Crystal record: Nb8Rh (Fmmm)

This crystal was modelled from Nb8Pd (Fmmm) by replacing Pd by Rh.

Our DFT code relaxed the cell in r2SCAN, with our DFT code's soft PAW datasets, plane waves to 500 eV, Gaussian smearing of 0.1 eV. A copy was also relaxed with the hybrid HSE06 (our DFT code), PBEsol (our DFT code) and the machine-learned potential MACE-MPA-0.

Computing times, on virtual CPUs of a shared AMD EPYC server
Method | k-points | One run
r2SCAN (our DFT code) | 8×8×8 | 75 s on 1 CPU
PBEsol (our DFT code) | 8×8×8 | 71 s on 1 CPU
SCAN+rVV10 (VASP) | 8×8×8 | not given
r2SCAN+SOC (our DFT code) | 8×8×8 | 81 s on 4 CPUs
HSE06 (our DFT code) | 8×8×8 | 68 s on 12 CPUs
HISS (our DFT code) | 8×8×8 | 65 s on 12 CPUs
MACE-MPA-0 | n/a | under 1 s on 1 CPU
One run is the wall time to compute the 9-atom cell from scratch, at fixed geometry with those k-points, plus any analysis of its bands, orbitals and charges, which differs between methods.

HSE06 tends to make a metal's bands too wide and its moments too large, so a GGA is often nearer to measurement. The density of states is a broadened average over interpolated bands, and can be 20% or more from the value at the Fermi level itself.

The crystal is orthorhombic (Fmmm). Its primitive cell in fractional coordinates:
a, b, c = 4.614, 5.437, 7.28 Å; α, β, γ = 82.27°, 108.48°, 115.11°
Nb 0.6645 0.329 0
Nb 0.3355 0.671 0
Nb 0.664 0 0.3279
Nb 0.336 0 0.6721
Nb 0.6696 0.6699 0.6694
Nb 0.3304 0.3301 0.3306
Nb 0.9998 0.3301 0.6694
Nb 0.0002 0.6699 0.3306
Rh 0 0 0

Property | Method and value
Formation energy (eV/atom) | r2SCAN gives −0.138, HSE06 gives −0.166, PBEsol gives −0.128, MACE-MPA-0 gives −0.131
Volume per atom (Å³) | r2SCAN gives 17.43, HSE06 gives 17.20, PBEsol gives 16.99, MACE-MPA-0 gives 17.68
Bulk modulus (GPa) | r2SCAN gives 189, PBEsol gives 198, MACE-MPA-0 gives 198
Density of states at E_F (states/eV per atom) | r2SCAN gives 0.88, HSE06 gives 0.77, PBEsol gives 0.85
Shear modulus (GPa) | r2SCAN gives 53, PBEsol gives 64, MACE-MPA-0 gives 36
Debye temperature from elasticity (K) | r2SCAN gives 314, PBEsol gives 344, MACE-MPA-0 gives 263
Highest phonon at Γ (cm⁻¹) | PBEsol gives 220, MACE-MPA-0 gives 214

It has no band gap in r2SCAN, and the states at the Fermi level are mainly Nb d. It has none in HSE06 or HISS either.

At 0 K, PBEsol finds no imaginary vibration at the zone centre.